Relaxed structures: Cu3AsSe4

In Cu3AsSe4, every As atom was replaced by P or Ta. Each began in the structure of Cu3AsSe4, and the atoms and the lattice relaxed within its symmetry.

Cu3AsSe4 (P-43m), relaxed in LDA (GPAW):
{"group": "P-43m", "cell": {"a": 5.471}, "sites": [["As", "1a", 0, 0, 0], ["Cu", "3c", 0, 0.5, 0.5], ["Se", "4e", 0.2612, 0.2612, 0.2612]]}

Cu3AsSe4 (P-43m), relaxed in TPSS (VASP):
{"group": "P-43m", "cell": {"a": 5.604}, "sites": [["As", "1a", 0, 0, 0], ["Cu", "3c", 0, 0.5, 0.5], ["Se", "4e", 0.2588, 0.2588, 0.2588]]}

Cu3AsSe4 (P-43m), relaxed in TM (VASP):
{"group": "P-43m", "cell": {"a": 5.522}, "sites": [["As", "1a", 0, 0, 0], ["Cu", "3c", 0, 0.5, 0.5], ["Se", "4e", 0.2582, 0.2582, 0.2582]]}

Cu3PSe4 (P-43m), relaxed in LDA (GPAW):
{"group": "P-43m", "cell": {"a": 5.395}, "sites": [["Cu", "3c", 0, 0.5, 0.5], ["P", "1a", 0, 0, 0], ["Se", "4e", 0.2498, 0.2498, 0.2498]]}

Cu3PSe4 (P-43m), relaxed in TPSS (VASP):
{"group": "P-43m", "cell": {"a": 5.524}, "sites": [["Cu", "3c", 0, 0.5, 0.5], ["P", "1a", 0, 0, 0], ["Se", "4e", 0.2467, 0.2467, 0.2467]]}

Cu3PSe4 (P-43m), relaxed in TM (VASP):
{"group": "P-43m", "cell": {"a": 5.446}, "sites": [["Cu", "3c", 0, 0.5, 0.5], ["P", "1a", 0, 0, 0], ["Se", "4e", 0.246, 0.246, 0.246]]}

Cu3TaSe4 (P-43m), relaxed in r2SCAN (VASP):
{"group": "P-43m", "cell": {"a": 5.586}, "sites": [["Cu", "3c", 0, 0.5, 0.5], ["Se", "4e", 0.2517, 0.2517, 0.2517], ["Ta", "1a", 0, 0, 0]]}

Cu3TaSe4 (P-43m), relaxed in PBEsol (VASP):
{"group": "P-43m", "cell": {"a": 5.538}, "sites": [["Cu", "3c", 0, 0.5, 0.5], ["Se", "4e", 0.2537, 0.2537, 0.2537], ["Ta", "1a", 0, 0, 0]]}

Cu3TaSe4 (P-43m), relaxed in LDA (GPAW):
{"group": "P-43m", "cell": {"a": 5.478}, "sites": [["Cu", "3c", 0, 0.5, 0.5], ["Se", "4e", 0.2544, 0.2544, 0.2544], ["Ta", "1a", 0, 0, 0]]}

Cu3TaSe4 (P-43m), relaxed in TM (VASP):
{"group": "P-43m", "cell": {"a": 5.544}, "sites": [["Cu", "3c", 0, 0.5, 0.5], ["Se", "4e", 0.2534, 0.2534, 0.2534], ["Ta", "1a", 0, 0, 0]]}

Cu3TaSe4 (P-43m), held on the lattice of Cu3AsSe4, relaxed in r2SCAN (VASP):
{"group": "P-43m", "cell": {"a": 5.557}, "sites": [["Cu", "3c", 0, 0.5, 0.5], ["Se", "4e", 0.2524, 0.2524, 0.2524], ["Ta", "1a", 0, 0, 0]]}

Cu3TaSe4 (P-43m), held on the lattice of Cu3AsSe4, relaxed in PBEsol (VASP):
{"group": "P-43m", "cell": {"a": 5.524}, "sites": [["Cu", "3c", 0, 0.5, 0.5], ["Se", "4e", 0.254, 0.254, 0.254], ["Ta", "1a", 0, 0, 0]]}

Cu3TaSe4 (P-43m), held on the lattice of Cu3AsSe4, relaxed in LDA (GPAW):
{"group": "P-43m", "cell": {"a": 5.471}, "sites": [["Cu", "3c", 0, 0.5, 0.5], ["Se", "4e", 0.2545, 0.2545, 0.2545], ["Ta", "1a", 0, 0, 0]]}

Cu3TaSe4 (P-43m), held on the lattice of Cu3AsSe4, relaxed in TM (VASP):
{"group": "P-43m", "cell": {"a": 5.522}, "sites": [["Cu", "3c", 0, 0.5, 0.5], ["Se", "4e", 0.2539, 0.2539, 0.2539], ["Ta", "1a", 0, 0, 0]]}
